Relaxed structures: ScGaAl2O6

In ScGaAl2O6, a fraction x of the Al atoms was replaced by In. Every composition used one cell of 10 atoms with 2 of these sites, and the atoms and the lattice relaxed.

ScGaAl2O6 (R3), relaxed in LDA:
{"group": "R3", "cell": {"a": 4.907, "c": 13.36}, "sites": [["Al", "3a", 0, 0, 0.3479], ["Al", "3a", 0, 0, 0.652], ["Ga", "3a", 0, 0, 0.1406], ["O", "9b", 0.0215, 0.6363, 0.9204], ["O", "9b", 0.0274, 0.3545, 0.4121], ["Sc", "3a", 0, 0, 0.862]]}

ScGaAlInO6 (R3), relaxed in LDA:
{"group": "R3", "cell": {"a": 5.113, "c": 13.381}, "sites": [["Al", "3a", 0, 0, 0.6479], ["Ga", "3a", 0, 0, 0.1474], ["In", "3a", 0, 0, 0.3652], ["O", "9b", 0.0062, 0.625, 0.9129], ["O", "9b", 0.026, 0.4005, 0.4123], ["Sc", "3a", 0, 0, 0.864]]}

ScGaIn2O6 (R3), relaxed in LDA:
{"group": "R3", "cell": {"a": 5.277, "c": 14.063}, "sites": [["Ga", "3a", 0, 0, 0.1479], ["In", "3a", 0, 0, 0.3611], ["In", "3a", 0, 0, 0.6406], ["O", "9b", 0.015, 0.3752, 0.4194], ["O", "9b", 0.0449, 0.6717, 0.9125], ["Sc", "3a", 0, 0, 0.8548]]}

ScGaIn2O6 (R3), relaxed in r2SCAN:
{"group": "R3", "cell": {"a": 5.327, "c": 14.24}, "sites": [["Ga", "3a", 0, 0, 0.8518], ["In", "3a", 0, 0, 0.3588], ["In", "3a", 0, 0, 0.6394], ["O", "9b", 0.0037, 0.7105, 0.7541], ["O", "9b", 0.0408, 0.3469, 0.9141], ["Sc", "3a", 0, 0, 0.1453]]}
